Relaxed structures: ZnS

A uniaxial stress strained ZnS along [0001]. Positive strain is tensile. The atoms and the rest of the lattice relaxed, so that the only stress is the imposed one.

ZnS (P63mc), relaxed in PW91 (SIESTA):
{"group": "P6_3mc", "cell": {"a": 3.874, "c": 6.344}, "sites": [["S", "2b", "1/3", "2/3", 0.375], ["Zn", "2b", "1/3", "2/3", 0]]}

ZnS (P63mc), -1% uniaxial strain along [0001], relaxed in PBEsol (Quantum ESPRESSO):
{"group": "P6_3mc", "cell": {"a": 3.788, "c": 6.14}, "sites": [["S", "2b", "1/3", "2/3", 0.3758], ["Zn", "2b", "1/3", "2/3", 0.9992]]}

ZnS (P63mc), -0.5% uniaxial strain along [0001], relaxed in PBEsol (Quantum ESPRESSO):
{"group": "P6_3mc", "cell": {"a": 3.783, "c": 6.171}, "sites": [["S", "2b", "1/3", "2/3", 0.3752], ["Zn", "2b", "1/3", "2/3", 0.9998]]}

ZnS (P63mc), +0.5% uniaxial strain along [0001], relaxed in PBEsol (Quantum ESPRESSO):
{"group": "P6_3mc", "cell": {"a": 3.774, "c": 6.233}, "sites": [["S", "2b", "1/3", "2/3", 0.374], ["Zn", "2b", "1/3", "2/3", 0.001]]}

ZnS (P63mc), +1% uniaxial strain along [0001], relaxed in PBEsol (Quantum ESPRESSO):
{"group": "P6_3mc", "cell": {"a": 3.769, "c": 6.264}, "sites": [["S", "2b", "1/3", "2/3", 0.3735], ["Zn", "2b", "1/3", "2/3", 0.0015]]}

ZnS (P63mc), +1% uniaxial strain along [0001], relaxed in AM05 (VASP):
{"group": "P6_3mc", "cell": {"a": 3.785, "c": 6.285}, "sites": [["S", "2b", "1/3", "2/3", 0.3736], ["Zn", "2b", "1/3", "2/3", 0.0014]]}

ZnS (P63mc), +1% uniaxial strain along [0001], relaxed in PW91 (SIESTA):
{"group": "P6_3mc", "cell": {"a": 3.861, "c": 6.408}, "sites": [["S", "2b", "1/3", "2/3", 0.3738], ["Zn", "2b", "1/3", "2/3", 0.0012]]}

ZnS (P63mc), +1% uniaxial strain along [0001], other dimensions held, relaxed in PBEsol (Quantum ESPRESSO):
{"group": "P6_3mc", "cell": {"a": 3.778, "c": 6.264}, "sites": [["S", "2b", "1/3", "2/3", 0.3737], ["Zn", "2b", "1/3", "2/3", 0.0013]]}
